Relaxed structures: ZrTi3N4

In ZrTi3N4, one N atom in 16 (next to 5 Ti and 1 Zr) was replaced by O or P. All runs used one cell of 32 atoms, in which the atoms and the lattice relaxed.

O substituting for N (next to 5 Ti and 1 Zr) in ZrTi3N4 (Cmmm), 1 in 16, relaxed in PBE (Quantum ESPRESSO):
{"group": "Fmm2", "cell": {"a": 6.163, "b": 12.302, "c": 17.371}, "sites": [["N", "4a", 0, 0, 0.1279], ["N", "4a", 0, 0, 0.3726], ["N", "4a", 0, 0, 0.6279], ["N", "8c", 0, 0.2465, 0.8781], ["N", "8c", 0, 0.2499, 0.122], ["N", "16e", 0.2489, 0.1186, 0.7505], ["N", "16e", 0.2493, 0.1305, 0.9997], ["O", "4a", 0, 0, 0.8727], ["Ti", "4a", 0, 0, 0.2495], ["Ti", "4a", 0, 0, 0.7443], ["Ti", "8c", 0, 0.2494, 0.5001], ["Ti", "16e", 0.2392, 0.132, 0.3754], ["Ti", "16e", 0.2497, 0.1248, 0.1249], ["Zr", "4a", 0, 0, 0.0022], ["Zr", "4a", 0, 0, 0.5008], ["Zr", "8c", 0, 0.2499, 0.7497]]}

P substituting for N (next to 5 Ti and 1 Zr) in ZrTi3N4 (Cmmm), 1 in 16, relaxed in PBE (Quantum ESPRESSO):
{"group": "Fmm2", "cell": {"a": 6.214, "b": 12.414, "c": 17.631}, "sites": [["N", "4a", 0, 0, 0.1275], ["N", "4a", 0, 0, 0.3691], ["N", "4a", 0, 0, 0.8764], ["N", "8c", 0, 0.246, 0.6217], ["N", "8c", 0, 0.2494, 0.3774], ["N", "16e", 0.2475, 0.1204, 0.2519], ["N", "16e", 0.2486, 0.1314, 0.9987], ["P", "4a", 0, 0, 0.6304], ["Ti", "4a", 0, 0, 0.2511], ["Ti", "4a", 0, 0, 0.7622], ["Ti", "8c", 0, 0.2499, 0.9986], ["Ti", "16e", 0.235, 0.135, 0.1227], ["Ti", "16e", 0.2486, 0.1251, 0.8753], ["Zr", "4a", 0, 0, 0.0002], ["Zr", "4a", 0, 0, 0.4921], ["Zr", "8c", 0, 0.2488, 0.7507]]}
